Relaxed structures: In2TeSe

In In2TeSe, one Se atom in 7 was replaced by Sb or I. All runs used one cell of 28 atoms, in which the atoms and the lattice relaxed.

Sb substituting for Se in In2TeSe (R3m), 1 in 7, relaxed in PBE+D3(BJ) (VASP):
{"group": "R3", "cell": {"a": 11.161, "c": 25.337}, "sites": [["In", "3a", 0, 0, 0.317], ["In", "3a", 0, 0, 0.4269], ["In", "9b", 0.0441, 0.8067, 0.0957], ["In", "9b", 0.0463, 0.8074, 0.9856], ["In", "9b", 0.1417, 0.4243, 0.3215], ["In", "9b", 0.1425, 0.426, 0.4324], ["Sb", "3a", 0, 0, 0.8209], ["Se", "9b", 0.0423, 0.8108, 0.476], ["Se", "9b", 0.1425, 0.4335, 0.8089], ["Te", "3a", 0, 0, 0.5998], ["Te", "9b", 0.0481, 0.8085, 0.261], ["Te", "9b", 0.1414, 0.4283, 0.5961]]}

I substituting for Se in In2TeSe (R3m), 1 in 7, relaxed in PBE+D3(BJ) (VASP):
{"group": "R3", "cell": {"a": 11.191, "c": 25.512}, "sites": [["I", "3a", 0, 0, 0.2362], ["In", "3a", 0, 0, 0.7485], ["In", "3a", 0, 0, 0.8592], ["In", "9b", 0.0424, 0.8061, 0.5265], ["In", "9b", 0.047, 0.8087, 0.4164], ["In", "9b", 0.1166, 0.3941, 0.8554], ["In", "9b", 0.1412, 0.4232, 0.7459], ["Se", "9b", 0.0436, 0.8098, 0.9081], ["Se", "9b", 0.142, 0.433, 0.2411], ["Te", "3a", 0, 0, 0.0263], ["Te", "9b", 0.0425, 0.8074, 0.6901], ["Te", "9b", 0.1444, 0.431, 0.0252]]}
